Relaxed structures: Fe8Ag

In Fe8Ag, the spins of the Fe atoms were started parallel, alternating in sign from one plane of Fe to the next, or absent. The atoms, the lattice and the sizes of the moments relaxed in each state.

Fe8Ag (I4/mmm), spins ferromagnetic, relaxed in r2SCAN (VASP):
{"group": "I4/mmm", "cell": {"a": 8.678, "c": 2.98}, "sites": [["Ag", "2a", 0, 0, 0], ["Fe", "8h", 0.175, 0.175, 0.5], ["Fe", "8i", 0, 0.3359, 0]]}

Fe8Ag (I4/mmm), spins ferromagnetic, relaxed in PBEsol (VASP):
{"group": "I4/mmm", "cell": {"a": 8.57, "c": 2.891}, "sites": [["Ag", "2a", 0, 0, 0], ["Fe", "8h", 0.176, 0.176, 0.5], ["Fe", "8i", 0, 0.3365, 0]]}

Fe8Ag (I4/mmm), no spin, relaxed in r2SCAN (VASP):
{"group": "I4/mmm", "cell": {"a": 7.463, "c": 3.482}, "sites": [["Ag", "2a", 0, 0, 0], ["Fe", "8h", 0.1821, 0.1821, 0.5], ["Fe", "8i", 0, 0.3471, 0]]}

Fe8Ag (I4/mmm), no spin, relaxed in PBEsol (VASP):
{"group": "I4/mmm", "cell": {"a": 7.429, "c": 3.467}, "sites": [["Ag", "2a", 0, 0, 0], ["Fe", "8h", 0.181, 0.181, 0.5], ["Fe", "8i", 0, 0.3462, 0]]}
